Relaxed structures: LaCu6As2

In LaCu6As2, every La atom was replaced by Ca or Ba. Each began in the structure of LaCu6As2, and the atoms and the lattice relaxed within its symmetry.

CaCu6As2 (P4/mmm), relaxed in PBEsol (GPAW):
{"group": "P4/mmm", "cell": {"a": 3.915, "c": 8.745}, "sites": [["As", "2h", 0.5, 0.5, 0.1606], ["Ca", "1a", 0, 0, 0], ["Cu", "1b", 0, 0, 0.5], ["Cu", "1d", 0.5, 0.5, 0.5], ["Cu", "4i", 0, 0.5, 0.3217]]}

BaCu6As2 (P4/mmm), relaxed in r2SCAN (VASP):
{"group": "P4/mmm", "cell": {"a": 4.177, "c": 8.748}, "sites": [["As", "2h", 0.5, 0.5, 0.203], ["Ba", "1a", 0, 0, 0], ["Cu", "1b", 0, 0, 0.5], ["Cu", "1d", 0.5, 0.5, 0.5], ["Cu", "4i", 0, 0.5, 0.3427]]}

BaCu6As2 (P4/mmm), relaxed in PBEsol (GPAW):
{"group": "P4/mmm", "cell": {"a": 4.158, "c": 8.612}, "sites": [["As", "2h", 0.5, 0.5, 0.1967], ["Ba", "1a", 0, 0, 0], ["Cu", "1b", 0, 0, 0.5], ["Cu", "1d", 0.5, 0.5, 0.5], ["Cu", "4i", 0, 0.5, 0.3392]]}
